Crystal record: PtCo5Al2 (R-3m)

PtCo5Al2 was built from AgCu5Al2 (R-3m; itself made from Cu3Al by substitution) by replacing Ag by Pt, then replacing Cu by Co.

Method
PBE: plane-wave DFT (VASP), gave the structure
PET-OMat-S: machine-learned potential, relaxed for itself

Computing times, on virtual CPUs of a shared server
Method | k-points | Work | Runs | Total CPU time
PBE (VASP) | 10×10×10 | 4 cells of 8 atoms, relaxed | 20 | 2.6 h
PET-OMat-S | n/a | 4 cells of 8 atoms, relaxed, some with phonons and elastic constants | 75 | 0.4 min
This crystal was computed as one of a series. A total includes any relaxation, mostly from another method's geometry, and further runs for band edges, spin states, other properties or references, whose cells and meshes can differ.

A machine-learned potential finds that this structure, once disturbed, distorts and gains at least 41 meV per atom. The density of states is a broadened average over interpolated bands, and can be 20% or more from the value at the Fermi level itself. The spins were started parallel, and another order may lie lower.

Structure
The crystal is trigonal (R-3m). Its primitive cell in POSCAR format:
PtCo5Al2
1.0
4.0911 0 0
-2.0455 -3.543 0
0 2.362 -6.708
Al Co Pt
2 5 1
Direct
0.7517 0.5035 0.2552
0.2483 0.4965 0.7448
0.6284 0.2568 0.8852
0.3716 0.7432 0.1148
0 0 0
0.1177 0.2353 0.353
0.8823 0.7647 0.647
0.5 0 0.5

Properties
Formation energy (eV/atom): PBE gives −0.242, PET-OMat-S gives −0.247
Spin moment per atom (μB): PBE gives 0.87
Volume per atom (Å³): PBE gives 12.15, PET-OMat-S gives 12.11
Bulk modulus (GPa): PET-OMat-S gives 186
Density of states at E_F (states/eV per atom): PBE gives 1.05

It has no band gap in PBE, and the states at the Fermi level are mainly Co d.

Stability
At 0 K, PET-OMat-S finds it unstable, with imaginary vibration in a supercell of 32 atoms (down to 53i cm⁻¹).